Relaxed structures: V2Sn2S5Se3

In V2Sn2S5Se3, one Sn atom in 4 (next to 3 S and 3 Se) was replaced by Ga or Pb. All runs used one cell of 24 atoms, in which the atoms and the lattice relaxed.

V2Sn2S5Se3 (Pm), spin-polarized, relaxed in r2SCAN+D3(BJ):
{"group": "Pm", "cell": {"a": 6.359, "b": 3.512, "c": 11.613, "beta": 90.18}, "sites": [["S", "1a", 0.3063, 0, 0.1286], ["S", "1a", 0.3068, 0, 0.6211], ["S", "1b", 0.1536, 0.5, 0.8871], ["S", "1b", 0.1575, 0.5, 0.3779], ["S", "1b", 0.849, 0.5, 0.1183], ["Se", "1a", 0.6788, 0, 0.8711], ["Se", "1a", 0.6835, 0, 0.3664], ["Se", "1b", 0.8589, 0.5, 0.625], ["Sn", "1b", 0.496, 0.5, 0.0155], ["Sn", "1b", 0.5009, 0.5, 0.5101], ["V", "1a", 0.0101, 0, 0.4836], ["V", "1a", 0.9986, 0, 0.9953]]}

V2Sn2S5Se3 (Pm), spin-polarized, relaxed in rVV10:
{"group": "Pm", "cell": {"a": 6.529, "b": 3.565, "c": 11.523, "beta": 90.97}, "sites": [["S", "1a", 0.1484, 0, 0.8854], ["S", "1a", 0.1508, 0, 0.3768], ["S", "1a", 0.8584, 0, 0.119], ["S", "1b", 0.2955, 0.5, 0.6245], ["S", "1b", 0.2992, 0.5, 0.1314], ["Se", "1a", 0.8664, 0, 0.6268], ["Se", "1b", 0.6873, 0.5, 0.867], ["Se", "1b", 0.6916, 0.5, 0.3628], ["Sn", "1a", 0.4984, 0, 0.0201], ["Sn", "1a", 0.4998, 0, 0.5163], ["V", "1b", 0.0064, 0.5, 0.4788], ["V", "1b", 0.9979, 0.5, 0.991]]}

Ga substituting for Sn (next to 3 S and 3 Se) in V2Sn2S5Se3 (Pm), 1 in 4, spin-polarized, relaxed in r2SCAN+D3(BJ):
24
Lattice="0 -6.9551 0 6.3657 -3.4776 0.005 -0.008 3.4776 11.5968" pbc="T T T"
Sn 3.428 -5.216 0.086
S 5.293 -8.694 1.27
S 5.571 -5.216 1.343
Se 2.005 -6.949 1.497
Se 2.005 -3.483 1.497
Se 0.832 -5.216 4.312
Se 0.908 -1.739 4.381
S 4.374 -6.882 4.502
S 4.374 -3.55 4.502
Ga 2.985 -5.216 5.396
Sn 3.179 -1.739 5.748
V 6.272 -6.912 6.038
V 6.272 -3.521 6.038
S 5.358 -1.739 7.244
S 5.57 -5.216 7.336
Se 2.054 -3.643 7.269
Se 2.054 0.166 7.269
S 4.384 -3.483 10.127
S 4.384 0.005 10.127
S 0.848 1.739 10.161
S 1.112 -1.739 10.257
Sn 3.042 -5.216 11.343
V 6.355 -6.795 11.543
V 6.355 -3.637 11.543

Ga substituting for Sn (next to 3 S and 3 Se) in V2Sn2S5Se3 (Pm), 1 in 4, spin-polarized, relaxed in rVV10:
24
Lattice="0 -7.0707 0 6.5266 -3.5354 -0.0253 -0.0632 3.5354 11.5182" pbc="T T T"
Sn 3.518 -5.303 0.168
S 5.466 -8.838 1.266
S 5.73 -5.303 1.352
Se 1.991 -7.104 1.508
Se 1.991 -3.502 1.508
Se 0.826 -5.303 4.227
Se 0.899 -1.768 4.34
S 4.512 -7.003 4.418
S 4.512 -3.603 4.418
Ga 3.063 -5.303 5.244
Sn 3.257 -1.768 5.714
V 6.42 -6.998 5.983
V 6.42 -3.608 5.983
Se 2.042 -3.733 7.24
S 5.536 -1.768 7.168
Se 2.042 0.198 7.24
S 5.699 -5.303 7.294
S 4.48 -3.512 10.026
S 4.48 -0.023 10.026
S 0.741 1.768 10.057
S 1.03 -1.768 10.17
Sn 3.018 -5.303 11.156
V 6.44 -6.873 11.437
V 6.44 -3.733 11.437

Pb substituting for Sn (next to 3 S and 3 Se) in V2Sn2S5Se3 (Pm), 1 in 4, spin-polarized, relaxed in r2SCAN+D3(BJ):
24
Lattice="0 -7.0679 0 6.4449 -3.534 -0.0133 -0.0436 3.534 11.5339" pbc="T T T"
Sn 3.487 -5.301 0.109
S 5.379 -8.835 1.221
S 5.661 -5.301 1.305
Se 2.039 -7.057 1.466
Se 2.039 -3.544 1.466
S 4.551 -7.137 4.334
Se 0.715 -5.301 4.295
S 4.551 -3.465 4.334
Se 0.937 -1.767 4.376
Pb 3.123 -5.301 5.498
Sn 3.258 -1.767 5.678
V 6.36 -7.03 5.992
V 6.36 -3.572 5.992
S 5.413 -5.301 7.181
S 5.426 -1.767 7.196
Se 1.958 -3.486 7.337
Se 1.958 -0.048 7.337
S 4.38 -3.542 10.081
S 4.38 0.008 10.081
S 0.82 1.767 10.096
S 1.074 -1.767 10.216
Sn 3.019 1.767 11.281
V 6.387 -6.893 11.441
V 6.387 -3.708 11.441

Pb substituting for Sn (next to 3 S and 3 Se) in V2Sn2S5Se3 (Pm), 1 in 4, spin-polarized, relaxed in rVV10:
24
Lattice="0 -7.1574 0 6.6427 -3.5787 -0.0754 -0.1563 3.5787 11.4302" pbc="T T T"
Sn 3.6 -5.368 0.137
S 5.575 -8.947 1.189
S 5.849 -5.368 1.279
Se 2.034 -7.174 1.48
Se 2.034 -3.562 1.48
S 4.725 -7.204 4.184
Se 0.693 -5.368 4.243
S 4.725 -3.532 4.184
Se 0.852 -1.789 4.296
Pb 3.217 -5.368 5.429
Sn 3.325 -1.789 5.442
V 6.519 -7.147 5.916
V 6.519 -3.589 5.916
S 5.574 -5.368 7.077
S 5.552 -1.789 7.077
Se 1.857 -3.509 7.301
Se 1.857 -0.07 7.301
S 4.462 -3.562 9.923
S 4.462 -0.017 9.923
S 0.685 1.789 9.974
S 0.937 -1.789 10.116
Sn 2.986 -5.368 11.07
V 6.464 -6.959 11.3
V 6.464 -3.778 11.3
